Computed properties of Fe6TeSSe (Cm)

Fe6TeSSe was modelled from Sc6Te2Se (C2/m) by replacing 50% of the Te by S in an ordered pattern, then replacing Sc by Fe.

Method
GPAW relaxed the cell in PBEsol, with GPAW's PBE PAW data sets, plane waves to 550 eV, Gaussian smearing of 0.1 eV.

Computing times, on virtual CPUs of a shared Intel Xeon server
Method | k-points | One run
PBEsol (GPAW) | 10×10×4 | 9.2 min on 8 CPUs
One run is the wall time to compute the 9-atom cell from scratch, at fixed geometry with those k-points, plus any analysis of its bands, orbitals and charges, which differs between methods.

An atom moved by 1.3 Å as the cell relaxed, so its bonds may not be those that it was built with. The cell's proportions changed by 54% as it relaxed. The formation energy's elemental references include the S8 molecule. The density of states is a broadened average over interpolated bands, and can be 20% or more from the value at the Fermi level itself. The spins were started parallel, and another order may lie lower.

Structure
Monoclinic, Cm (No. 8), with a = 7.814 Å, b = 3.524 Å, c = 9.462 Å, β = 91.4°
Fe 2a (0.964, 0, 0.568), 2a (0.055, 0, 0.307), 2a (0.641, 0, 0.089), 2a (0.353, 0, 0.153), 2a (0.654, 0, 0.498), 2a (0.362, 0, 0.416)
Se 2a (0.944, 0, 0.989)
S 2a (0.765, 0, 0.295)
Te 2a (0.262, 0, 0.684)

Properties
Formation energy (eV/atom): PBEsol gives −0.023
Spin moment per atom (μB): PBEsol gives 1.04
Volume per atom (Å³): PBEsol gives 14.47
Density of states at E_F (states/eV per atom): PBEsol gives 1.03

It has no band gap in PBEsol, and the states at the Fermi level are mainly Fe d. The machine-learned potential PET-OMat-S has no result, as it relaxes the crystal to another structure.